Relaxed structures: IrCoAl2

The amount of Au in IrCoAl2 was varied, by putting it in place of one Co atom in cells of 32 and 16 atoms. In each cell the atoms and the lattice relaxed.

Au substituting for Co in IrCoAl2 (P4/mmm), 12.5% Au, spin-polarized, relaxed in PBEsol (VASP):
{"group": "I4/mmm", "cell": {"a": 8.34, "c": 11.625}, "sites": [["Al", "16n", 0, 0.248, 0.3835], ["Al", "16n", 0, 0.2602, 0.1205], ["Au", "2a", 0, 0, 0], ["Co", "2b", 0, 0, 0.5], ["Co", "4c", 0, 0.5, 0], ["Co", "8h", 0.2485, 0.2485, 0.5], ["Ir", "4d", 0, 0.5, 0.25], ["Ir", "4e", 0, 0, 0.2498], ["Ir", "8f", 0.25, 0.25, 0.25]]}

Au substituting for Co in IrCoAl2 (P4/mmm), 25% Au, spin-polarized, relaxed in PBEsol (VASP):
{"group": "I4/mmm", "cell": {"a": 5.9, "c": 11.883}, "sites": [["Al", "16m", 0.2384, 0.2384, 0.1209], ["Au", "2b", 0, 0, 0.5], ["Co", "2a", 0, 0, 0], ["Co", "4c", 0, 0.5, 0], ["Ir", "4d", 0, 0.5, 0.25], ["Ir", "4e", 0, 0, 0.2563]]}
